Relaxed structures: Mg4Zn3O7

The amount of In in Mg4Zn3O7 was varied, by putting it in place of one Zn atom (site 1 of 2) in cells of 42 and 28 atoms. In each cell the atoms and the lattice relaxed.

In substituting for Zn (site 1 of 2) in Mg4Zn3O7 (R-3m), 11.1% In, spin-polarized, relaxed in r2SCAN (VASP):
{"group": "C2/m", "cell": {"a": 5.231, "b": 9.06, "c": 17.38, "beta": 95.75}, "sites": [["In", "2a", 0, 0, 0], ["Mg", "4i", 0.0698, 0.5, 0.7117], ["Mg", "4i", 0.2142, 0.5, 0.1487], ["Mg", "8j", 0.0696, 0.1666, 0.7117], ["Mg", "8j", 0.2181, 0.168, 0.1487], ["O", "2d", 0, 0.5, 0.5], ["O", "4h", 0, 0.1667, 0.5], ["O", "4i", 0.0723, 0, 0.2148], ["O", "4i", 0.1355, 0.5, 0.9232], ["O", "4i", 0.2142, 0, 0.6463], ["O", "8j", 0.0726, 0.3333, 0.2157], ["O", "8j", 0.1434, 0.1693, 0.9232], ["O", "8j", 0.2145, 0.3334, 0.6463], ["Zn", "4g", 0, 0.3333, 0], ["Zn", "4i", 0.1447, 0, 0.4288], ["Zn", "8j", 0.1447, 0.3333, 0.4288]]}

In substituting for Zn (site 1 of 2) in Mg4Zn3O7 (R-3m), 11.1% In, spin-polarized, relaxed in PBEsol (VASP):
{"group": "C2/m", "cell": {"a": 5.242, "b": 9.08, "c": 17.379, "beta": 95.77}, "sites": [["In", "2a", 0, 0, 0], ["Mg", "4i", 0.0706, 0.5, 0.7113], ["Mg", "4i", 0.2137, 0.5, 0.1486], ["Mg", "8j", 0.0704, 0.1666, 0.7113], ["Mg", "8j", 0.2174, 0.1679, 0.1486], ["O", "2d", 0, 0.5, 0.5], ["O", "4h", 0, 0.1667, 0.5], ["O", "4i", 0.0716, 0, 0.2149], ["O", "4i", 0.1361, 0.5, 0.9237], ["O", "4i", 0.2151, 0, 0.6458], ["O", "8j", 0.0719, 0.3333, 0.2158], ["O", "8j", 0.1439, 0.1693, 0.9237], ["O", "8j", 0.2154, 0.3334, 0.6458], ["Zn", "4g", 0, 0.3333, 0], ["Zn", "4i", 0.143, 0, 0.429], ["Zn", "8j", 0.1429, 0.3333, 0.4289]]}

In substituting for Zn (site 1 of 2) in Mg4Zn3O7 (R-3m), 16.7% In, spin-polarized, relaxed in r2SCAN (VASP):
{"group": "R-3m", "cell": {"a": 3.01, "c": 104.61}, "sites": [["In", "3a", 0, 0, 0], ["Mg", "6c", 0, 0, 0.1434], ["Mg", "6c", 0, 0, 0.213], ["Mg", "6c", 0, 0, 0.2832], ["Mg", "6c", 0, 0, 0.3604], ["O", "6c", 0, 0, 0.0386], ["O", "6c", 0, 0, 0.1091], ["O", "6c", 0, 0, 0.1787], ["O", "6c", 0, 0, 0.2481], ["O", "6c", 0, 0, 0.3174], ["O", "6c", 0, 0, 0.3947], ["O", "6c", 0, 0, 0.4652], ["Zn", "3b", 0, 0, 0.5], ["Zn", "6c", 0, 0, 0.0734], ["Zn", "6c", 0, 0, 0.4304]]}

In substituting for Zn (site 1 of 2) in Mg4Zn3O7 (R-3m), 16.7% In, spin-polarized, relaxed in PBEsol (VASP):
{"group": "R-3m", "cell": {"a": 3.017, "c": 104.563}, "sites": [["In", "3a", 0, 0, 0], ["Mg", "6c", 0, 0, 0.1434], ["Mg", "6c", 0, 0, 0.2131], ["Mg", "6c", 0, 0, 0.2832], ["Mg", "6c", 0, 0, 0.3603], ["O", "6c", 0, 0, 0.0386], ["O", "6c", 0, 0, 0.109], ["O", "6c", 0, 0, 0.1786], ["O", "6c", 0, 0, 0.2481], ["O", "6c", 0, 0, 0.3175], ["O", "6c", 0, 0, 0.3948], ["O", "6c", 0, 0, 0.4652], ["Zn", "3b", 0, 0, 0.5], ["Zn", "6c", 0, 0, 0.0734], ["Zn", "6c", 0, 0, 0.4304]]}
